Crystal record: Hg3In2S6 (P3m1)

Hg3In2S6 was built from Zn3In2S6 (P3m1) by replacing Zn by Hg.

We optimised the atoms and lattice with plane-wave rev-vdW-DF2 in VASP, keeping the symmetry.

Computing times, on virtual CPUs of a shared server
Method | k-points | One run
rev-vdW-DF2 (VASP) | 7×7×2 | 2.6 min on 8 CPUs
One run is the wall time to compute the 11-atom cell from scratch, at fixed geometry with those k-points, plus any analysis of its bands, orbitals and charges, which differs between methods.

A machine-learned potential finds that this structure, once disturbed, distorts and gains at least 17 meV per atom. The formation energy's elemental references include the S8 molecule.

The crystal is trigonal (P3m1). Its primitive cell in JSON:
{"lattice_angstrom": [[4.1137, 0.0, 0.0], [-2.0568, -3.5626, 0.0], [0.0, 0.0, -19.0451]], "species": ["S", "S", "S", "S", "S", "S", "Hg", "Hg", "Hg", "In", "In"], "fractional": [[0.3333, 0.6667, 0.1419], [0.6667, 0.3333, 0.3288], [0.3333, 0.6667, 0.8366], [0.6667, 0.3333, 0.6504], [0.6667, 0.3333, 0.0101], [0.3333, 0.6667, 0.5132], [0.6667, 0.3333, 0.1901], [0.3333, 0.6667, 0.3745], [0.6667, 0.3333, 0.781], [0.0, 0.0, 0.5791], [0.3333, 0.6667, 0.97]]}

Hg has 4 S at 2.49 to 2.64 Å.

Method | Formation energy (eV/atom) | Volume per atom (Å³)
rev-vdW-DF2 | −0.345 | 25.37

It has no band gap in rev-vdW-DF2. Local-orbital LDA in the program SIESTA disagrees on the formation energy, giving −0.580 eV/atom.